MgLaAuGe2 (I-4m2)

This crystal was modelled from MgLaIrGe2 (I-4m2) by replacing Ir by Au.

How was it computed?
We optimised the atoms and lattice with plane-wave r2SCAN in our DFT code, keeping the symmetry. For comparison we relaxed it with the hybrid HSE06 (our DFT code).

Computing times, on virtual CPUs of a shared AMD EPYC server
Method | k-points | One run
r2SCAN (our DFT code) | 9×9×9 | 72 s on 1 CPU
r2SCAN+SOC (our DFT code) | 9×9×9 | 3.1 min on 1 CPU
r2SCAN-L (VASP) | 9×9×9 | not given
HSE03 (our DFT code) | 7×7×7 | 83 s on 4 CPUs
HSE06 (our DFT code) | 7×7×7 | 92 s on 4 CPUs
One run is the wall time to compute the 5-atom cell from scratch, at fixed geometry with those k-points, plus any analysis of its bands, orbitals and charges, which differs between methods.

The plasma energy is the unscreened one, from the bands' slopes on the Fermi surface, which was sampled on a fine grid of its own, and not on the k-mesh. It is not the plasmon's energy, which is shifted by transitions between bands. Among metals that have been measured, Drude fits to optical data mostly come within 10% of such values for simple and noble metals. They are up to about 40% lower for transition metals and their compounds, and lower still for strongly correlated ones. The mean over directions is a root mean square. Spin-orbit coupling can matter with Au: in tests on metals with 5d elements, it lowered the plasma energy by 5% typically and 17% at most. The resistivity is only the part that phonons cause in a perfect, ordered crystal, by the Boltzmann equation with harmonic phonons and no thermal expansion. In tests, half of 74 compounds measured 1.1 to 2 times r2SCAN's value, or 1.2 to 2.1 times PBEsol's, in part from their defects. A quarter measured more, carbides often several times as much, and a few about a third less than was computed. Spin-orbit coupling is left out, and can matter with Au: in tests with Ta, W, Re, Ir and Pt, leaving it out put the resistivity 4 to 36% low. With a mean free path under about 3 nm a real metal's resistivity begins to saturate. That is left out, and may be why PBEsol puts titanium's and vanadium's about 25% high. Vanadium's is 60% high in r2SCAN, which makes its coupling too strong. The mean over directions is the inverse of the mean conductivity, and is near a polycrystal's value. HSE06 tends to make a metal's bands too wide and its moments too large, so a GGA is often nearer to measurement.

What does the calculation predict?
Property | Method and value
Formation energy (eV/atom) | r2SCAN gives −0.691, HSE06 gives −0.689
Volume per atom (Å³) | r2SCAN gives 21.16, HSE06 gives 21.14
Resistivity from phonons at 300 K (mean over directions), in μΩ cm | r2SCAN gives 94.5
Drude plasma energy (mean over directions), in eV | r2SCAN gives 3.53

It has no band gap in r2SCAN, and the states at the Fermi level are mainly La d and Ge p. It has none in HSE03 or HSE06 either. PBEsol in our DFT code disagrees on the resistivity from phonons at 300 K (mean over directions), giving 64.5 μΩ cm.

What is known of its stability?
At 0 K, r2SCAN finds no imaginary vibration in a supercell of 135 atoms.

Where are the atoms?
The crystal is tetragonal (I-4m2). Its primitive cell in extended XYZ format, in Å:
5
Lattice="0 -4.3285 0 -4.3285 0 0 2.1643 -2.1643 -5.648" pbc="T T T"
Mg 0 -2.164 -2.824
Ge -2.164 -2.164 -1.245
Ge 0 -4.329 -4.403
La 0 0 0
Au -2.164 -4.329 -2.824